Relaxed structures: TiW3C2N2

A uniaxial stress strained TiW3C2N2 along [1-100]. Positive strain is tensile. The atoms and the rest of the lattice relaxed, so that the only stress is the imposed one.

TiW3C2N2 (P3m1), -0.8% uniaxial strain along [1-100], relaxed in PBEsol (Quantum ESPRESSO):
{"group": "Cm", "cell": {"a": 4.952, "b": 2.891, "c": 11.23, "beta": 90.0}, "sites": [["C", "2a", 0.1655, 0.5, 0.2533], ["C", "2a", 0.1661, 0.5, 0.75], ["N", "2a", 0.1665, 0.5, 0.9959], ["N", "2a", 0.1666, 0.5, 0.5016], ["Ti", "2a", 0.0009, 0, 0.1251], ["W", "2a", 0.0003, 0, 0.8761], ["W", "2a", 0.0003, 0, 0.626], ["W", "2a", 0.0004, 0, 0.372]]}

TiW3C2N2 (P3m1), +0.8% uniaxial strain along [1-100], relaxed in PBEsol (Quantum ESPRESSO):
{"group": "Cm", "cell": {"a": 5.032, "b": 2.874, "c": 11.208, "beta": 90.0}, "sites": [["C", "2a", 0.3323, 0, 0.2534], ["C", "2a", 0.3328, 0, 0.7499], ["N", "2a", 0.3332, 0, 0.9959], ["N", "2a", 0.3333, 0, 0.5016], ["Ti", "2a", 0.0008, 0, 0.1252], ["W", "2a", 0.0003, 0, 0.8761], ["W", "2a", 0.0003, 0, 0.626], ["W", "2a", 0.0004, 0, 0.372]]}

TiW3C2N2 (P3m1), +1.6% uniaxial strain along [1-100], relaxed in PBEsol (Quantum ESPRESSO):
{"group": "Cm", "cell": {"a": 5.072, "b": 2.867, "c": 11.196, "beta": 90.0}, "sites": [["C", "2a", 0.3315, 0, 0.2534], ["C", "2a", 0.3323, 0, 0.7499], ["N", "2a", 0.333, 0, 0.9959], ["N", "2a", 0.3333, 0, 0.5016], ["Ti", "2a", 0.0014, 0, 0.1252], ["W", "2a", 0.0005, 0, 0.8761], ["W", "2a", 0.0005, 0, 0.626], ["W", "2a", 0.0007, 0, 0.3719]]}

TiW3C2N2 (P3m1), +1.6% uniaxial strain along [1-100], other dimensions held, relaxed in PBEsol (Quantum ESPRESSO):
{"group": "Cm", "cell": {"a": 5.072, "b": 2.882, "c": 11.219, "beta": 90.0}, "sites": [["C", "2a", 0.3319, 0, 0.2537], ["C", "2a", 0.3326, 0, 0.7498], ["N", "2a", 0.3331, 0, 0.9956], ["N", "2a", 0.3333, 0, 0.5017], ["Ti", "2a", 0.001, 0, 0.1252], ["W", "2a", 0.0004, 0, 0.876], ["W", "2a", 0.0004, 0, 0.626], ["W", "2a", 0.0005, 0, 0.372]]}
